Li2ZnAl (Fm-3m)

Li2ZnAl was built from Li2AgSn (Fm-3m) by replacing Sn by Al, then replacing Ag by Zn.

We optimised the atoms and lattice with plane-wave PBE in GPAW, keeping the symmetry. For comparison we relaxed it with the machine-learned potential PET-MAD-S 1.6 and PBEsol (VASP).

Computing times, on virtual CPUs of a shared server
Method | k-points | One run
PBE (GPAW) | 10×10×10 | 20 s on 2 CPUs
PBEsol (VASP) | 10×10×10 | not given
PET-MAD-S 1.6 | n/a | under 1 s on 1 CPU
One run is the wall time to compute the 4-atom cell from scratch, at fixed geometry with those k-points, plus any analysis of its bands, orbitals and charges, which differs between methods.

The density of states is a broadened average over interpolated bands, and can be 20% or more from the value at the Fermi level itself. The Fermi velocity is from interpolated bands, which at times puts it 10 to 20% too low.

Formation energy (eV/atom): PBE gives −0.120, PET-MAD-S 1.6 gives −0.104, PBEsol gives −0.108
Volume per atom (Å³): PBE gives 15.14, PET-MAD-S 1.6 gives 14.67, PBEsol gives 14.45
Bulk modulus (GPa): PBE gives 39, PET-MAD-S 1.6 gives 39
Density of states at E_F (states/eV per atom): PBE gives 0.28, PBEsol gives 0.27
Shear modulus (GPa): PBE gives 22, PET-MAD-S 1.6 gives 21
Highest phonon at Γ (cm⁻¹): PBE gives 379, PET-MAD-S 1.6 gives 412, PBEsol gives 397
Mean Fermi velocity (10⁵ m/s): PBE gives 11.6, PBEsol gives 11.9

It has no band gap in PBE.

A sample of this composition has been made, with a cell that fits Fd-3m (Dmytriv, 2023).

At 0 K, PBE finds no imaginary vibration at the zone centre.

The crystal is cubic, Fm-3m (No. 225), with a = 6.233 Å. Its sites are Li 8c (1/4, 1/4, 1/4); Zn 4a (0, 0, 0); Al 4b (0, 0, 1/2).